Computed properties of TiRu4Pt (F-43m)

This crystal was built from TiCo4Pt (F-43m) by replacing Co by Ru.

How was it computed?
Structure relaxed by r2SCAN in our DFT code. Also run on that structure: the hybrid HSE06 (VASP). Relaxed separately: the machine-learned potential SevenNet-l3i5.

Computing times, on virtual CPUs of a shared AMD EPYC server
Method | k-points | One run
r2SCAN (our DFT code) | 10×10×10 | 66 s on 1 CPU
r2SCAN+rVV10 (VASP) | 10×10×10 | not given
r2SCAN+SOC (VASP) | 10×10×10 | not given
SCAN+rVV10 (VASP) | 10×10×10 | not given
HSE06 (VASP) | 8×8×8 | not given
SevenNet-l3i5 | n/a | under 1 s on 1 CPU
PBEsol+DMFT (w2dynamics) | 14×14×14 | not given
One run is the wall time to compute the 6-atom cell from scratch, at fixed geometry with those k-points, plus any analysis of its bands, orbitals and charges, which differs between methods. HSE06 (VASP) takes its exact exchange from every second k-point along each axis. DMFT's k-points and times are for primitive cells, which can have fewer atoms, and one run covers its bands and all the iterations of its loop.

A machine-learned potential finds that this structure, once disturbed, distorts and gains at least 364 meV per atom. HSE06 tends to make a metal's bands too wide and its moments too large, so a GGA is often nearer to measurement. The density of states is a broadened average over interpolated bands, and can be 20% or more from the value at the Fermi level itself.

What does the calculation predict?
Formation energy (eV/atom): r2SCAN gives 0.128, SevenNet-l3i5 gives −0.088
Volume per atom (Å³): r2SCAN gives 14.90, SevenNet-l3i5 gives 15.31
Bulk modulus (GPa): SevenNet-l3i5 gives 257
Density of states at E_F (states/eV per atom): r2SCAN gives 1.56, HSE06 gives 0.80
Highest phonon at Γ (cm⁻¹): r2SCAN gives 336, SevenNet-l3i5 gives 297

It has no band gap in r2SCAN, and the states at the Fermi level are mainly Ru d. It has none in HSE06 either. The hybrid HSE06 in our DFT code has no result, as its electronic state failed the program's own checks. Dynamical mean-field theory (PBEsol+DMFT in w2dynamics; U = 4.7 eV and J = 0.62 eV on Ru d; U = 3.7 eV and J = 0.57 eV on Ti d) describes the paramagnet at 600 K. Such results depend on U and J. The paramagnet is a Fermi liquid. It has a mass enhancement of 1.3 and no large unscreened d moment.

What is known of its stability?
At 0 K, r2SCAN finds it unstable, with imaginary vibration at the zone centre (down to 107i cm⁻¹). In r2SCAN it is unstable against its elements.

Where are the atoms?
{"space_group": "F-43m (No. 216)", "abc_angstrom": [7.099, 7.099, 7.099], "angles": [90, 90, 90], "sites": [["Ti", "4a", 0, 0, 0], ["Ru", "16e", 0.1239, 0.1239, 0.6239], ["Pt", "4c", 0.25, 0.25, 0.25]]}